Relaxed structures: Zr2Se3Te

Biaxial strain was applied to Zr2Se3Te in the (100) plane. Positive strain is tensile. Indices refer to the conventional cell of the ordered crystal (Cm). On the hexagonal axes of the simpler crystal in which Se and Te aren't told apart, (100) is of the type {0001}. The atoms and the rest of the lattice relaxed, so that the only stress is the imposed one.

Zr2Se3Te (Cm), relaxed in r2SCAN+D3(BJ) (VASP):
{"group": "Cm", "cell": {"a": 14.38, "b": 3.834, "c": 6.642, "beta": 117.43}, "sites": [["Se", "2a", 0.1178, 0.5, 0.2831], ["Se", "2a", 0.375, 0.5, 0.211], ["Se", "2a", 0.3766, 0, 0.708], ["Te", "2a", 0.1405, 0, 0.8076], ["Zr", "2a", 0.4944, 0, 0.4904], ["Zr", "2a", 0.4958, 0.5, 0.9998]]}

Zr2Se3Te (Cm), relaxed in LDA (CP2K):
{"group": "Cm", "cell": {"a": 14.051, "b": 3.732, "c": 6.489, "beta": 117.26}, "sites": [["Se", "2a", 0.122, 0.5, 0.287], ["Se", "2a", 0.3706, 0.5, 0.2069], ["Se", "2a", 0.3728, 0, 0.7047], ["Te", "2a", 0.1447, 0, 0.8112], ["Zr", "2a", 0.4942, 0, 0.4896], ["Zr", "2a", 0.4958, 0.5, 0.0005]]}

Zr2Se3Te (Cm), -1% biaxial strain in the (100) plane, relaxed in r2SCAN+D3(BJ) (VASP):
{"group": "Cm", "cell": {"a": 14.404, "b": 3.795, "c": 6.576, "beta": 117.11}, "sites": [["Se", "2a", 0.1185, 0.5, 0.284], ["Se", "2a", 0.3742, 0.5, 0.2101], ["Se", "2a", 0.3757, 0, 0.7071], ["Te", "2a", 0.1412, 0, 0.8086], ["Zr", "2a", 0.4946, 0, 0.4907], ["Zr", "2a", 0.4957, 0.5, 0.9996]]}

Zr2Se3Te (Cm), -1% biaxial strain in the (100) plane, relaxed in PBE+D3(BJ) (VASP):
{"group": "Cm", "cell": {"a": 14.074, "b": 3.722, "c": 6.472, "beta": 117.15}, "sites": [["Se", "2a", 0.1253, 0.5, 0.2903], ["Se", "2a", 0.3675, 0.5, 0.2036], ["Se", "2a", 0.3695, 0, 0.7015], ["Te", "2a", 0.1474, 0, 0.814], ["Zr", "2a", 0.4944, 0, 0.4903], ["Zr", "2a", 0.4959, 0.5, 0.0002]]}

Zr2Se3Te (Cm), -1% biaxial strain in the (100) plane, relaxed in LDA (CP2K):
{"group": "Cm", "cell": {"a": 14.076, "b": 3.695, "c": 6.424, "beta": 116.89}, "sites": [["Se", "2a", 0.1227, 0.5, 0.2875], ["Se", "2a", 0.3698, 0.5, 0.2063], ["Se", "2a", 0.3719, 0, 0.704], ["Te", "2a", 0.1454, 0, 0.8118], ["Zr", "2a", 0.4944, 0, 0.49], ["Zr", "2a", 0.4957, 0.5, 0.0005]]}

Zr2Se3Te (Cm), -0.5% biaxial strain in the (100) plane, relaxed in r2SCAN+D3(BJ) (VASP):
{"group": "Cm", "cell": {"a": 14.393, "b": 3.814, "c": 6.609, "beta": 117.27}, "sites": [["Se", "2a", 0.1182, 0.5, 0.2836], ["Se", "2a", 0.3746, 0.5, 0.2105], ["Se", "2a", 0.3761, 0, 0.7075], ["Te", "2a", 0.1408, 0, 0.8081], ["Zr", "2a", 0.4945, 0, 0.4906], ["Zr", "2a", 0.4958, 0.5, 0.9997]]}

Zr2Se3Te (Cm), -0.5% biaxial strain in the (100) plane, relaxed in PBE+D3(BJ) (VASP):
{"group": "Cm", "cell": {"a": 14.066, "b": 3.741, "c": 6.505, "beta": 117.33}, "sites": [["Se", "2a", 0.1249, 0.5, 0.29], ["Se", "2a", 0.368, 0.5, 0.204], ["Se", "2a", 0.37, 0, 0.7019], ["Te", "2a", 0.147, 0, 0.8136], ["Zr", "2a", 0.4943, 0, 0.4902], ["Zr", "2a", 0.4959, 0.5, 0.0003]]}

Zr2Se3Te (Cm), -0.5% biaxial strain in the (100) plane, relaxed in LDA (CP2K):
{"group": "Cm", "cell": {"a": 14.064, "b": 3.714, "c": 6.457, "beta": 117.07}, "sites": [["Se", "2a", 0.1223, 0.5, 0.2872], ["Se", "2a", 0.3702, 0.5, 0.2066], ["Se", "2a", 0.3724, 0, 0.7043], ["Te", "2a", 0.145, 0, 0.8115], ["Zr", "2a", 0.4943, 0, 0.4899], ["Zr", "2a", 0.4957, 0.5, 0.0005]]}

Zr2Se3Te (Cm), +0.5% biaxial strain in the (100) plane, relaxed in r2SCAN+D3(BJ) (VASP):
{"group": "Cm", "cell": {"a": 14.369, "b": 3.853, "c": 6.675, "beta": 117.6}, "sites": [["Se", "2a", 0.1174, 0.5, 0.2828], ["Se", "2a", 0.3754, 0.5, 0.2114], ["Se", "2a", 0.3771, 0, 0.7085], ["Te", "2a", 0.1401, 0, 0.8072], ["Zr", "2a", 0.4943, 0, 0.4903], ["Zr", "2a", 0.4958, 0.5, 0.9999]]}

Zr2Se3Te (Cm), +0.5% biaxial strain in the (100) plane, relaxed in PBE+D3(BJ) (VASP):
{"group": "Cm", "cell": {"a": 14.051, "b": 3.778, "c": 6.57, "beta": 117.7}, "sites": [["Se", "2a", 0.124, 0.5, 0.2894], ["Se", "2a", 0.3688, 0.5, 0.2046], ["Se", "2a", 0.3709, 0, 0.7028], ["Te", "2a", 0.1462, 0, 0.8129], ["Zr", "2a", 0.4941, 0, 0.4899], ["Zr", "2a", 0.496, 0.5, 0.0004]]}

Zr2Se3Te (Cm), +0.5% biaxial strain in the (100) plane, relaxed in LDA (CP2K):
{"group": "Cm", "cell": {"a": 14.04, "b": 3.751, "c": 6.522, "beta": 117.44}, "sites": [["Se", "2a", 0.1215, 0.5, 0.2866], ["Se", "2a", 0.371, 0.5, 0.2073], ["Se", "2a", 0.3732, 0, 0.7051], ["Te", "2a", 0.1443, 0, 0.8108], ["Zr", "2a", 0.4941, 0, 0.4896], ["Zr", "2a", 0.4958, 0.5, 0.0006]]}

Zr2Se3Te (Cm), +1% biaxial strain in the (100) plane, relaxed in r2SCAN+D3(BJ) (VASP):
{"group": "Cm", "cell": {"a": 14.358, "b": 3.872, "c": 6.709, "beta": 117.76}, "sites": [["Se", "2a", 0.117, 0.5, 0.2823], ["Se", "2a", 0.3757, 0.5, 0.2118], ["Se", "2a", 0.3775, 0, 0.709], ["Te", "2a", 0.1397, 0, 0.8067], ["Zr", "2a", 0.4943, 0, 0.4901], ["Zr", "2a", 0.4958, 0.5, 0]]}

Zr2Se3Te (Cm), +1% biaxial strain in the (100) plane, relaxed in PBE+D3(BJ) (VASP):
{"group": "Cm", "cell": {"a": 14.043, "b": 3.797, "c": 6.603, "beta": 117.88}, "sites": [["Se", "2a", 0.1236, 0.5, 0.2891], ["Se", "2a", 0.3692, 0.5, 0.205], ["Se", "2a", 0.3714, 0, 0.7032], ["Te", "2a", 0.1457, 0, 0.8125], ["Zr", "2a", 0.494, 0, 0.4897], ["Zr", "2a", 0.496, 0.5, 0.0004]]}

Zr2Se3Te (Cm), +1% biaxial strain in the (100) plane, relaxed in LDA (CP2K):
{"group": "Cm", "cell": {"a": 14.028, "b": 3.77, "c": 6.554, "beta": 117.63}, "sites": [["Se", "2a", 0.1212, 0.5, 0.2864], ["Se", "2a", 0.3714, 0.5, 0.2076], ["Se", "2a", 0.3737, 0, 0.7055], ["Te", "2a", 0.1439, 0, 0.8105], ["Zr", "2a", 0.494, 0, 0.4894], ["Zr", "2a", 0.4959, 0.5, 0.0007]]}

Zr2Se3Te (Cm), +1% biaxial strain in the (100) plane, other dimensions held, relaxed in r2SCAN+D3(BJ) (VASP):
{"group": "Cm", "cell": {"a": 14.412, "b": 3.872, "c": 6.709, "beta": 117.67}, "sites": [["Se", "2a", 0.1165, 0.5, 0.2819], ["Se", "2a", 0.3762, 0.5, 0.2122], ["Se", "2a", 0.378, 0, 0.7094], ["Te", "2a", 0.1393, 0, 0.8063], ["Zr", "2a", 0.4943, 0, 0.4901], ["Zr", "2a", 0.4958, 0.5, 0]]}

Zr2Se3Te (Cm), +1% biaxial strain in the (100) plane, other dimensions held, relaxed in PBE+D3(BJ) (VASP):
{"group": "Cm", "cell": {"a": 14.088, "b": 3.797, "c": 6.603, "beta": 117.75}, "sites": [["Se", "2a", 0.1231, 0.5, 0.2884], ["Se", "2a", 0.3697, 0.5, 0.2056], ["Se", "2a", 0.3718, 0, 0.7038], ["Te", "2a", 0.1453, 0, 0.812], ["Zr", "2a", 0.4941, 0, 0.4898], ["Zr", "2a", 0.496, 0.5, 0.0004]]}

Zr2Se3Te (Cm), +1% biaxial strain in the (100) plane, other dimensions held, relaxed in LDA (CP2K):
{"group": "Cm", "cell": {"a": 14.081, "b": 3.77, "c": 6.554, "beta": 117.5}, "sites": [["Se", "2a", 0.1205, 0.5, 0.2856], ["Se", "2a", 0.3719, 0.5, 0.2082], ["Se", "2a", 0.3742, 0, 0.7061], ["Te", "2a", 0.1434, 0, 0.8099], ["Zr", "2a", 0.4941, 0, 0.4894], ["Zr", "2a", 0.4958, 0.5, 0.0006]]}
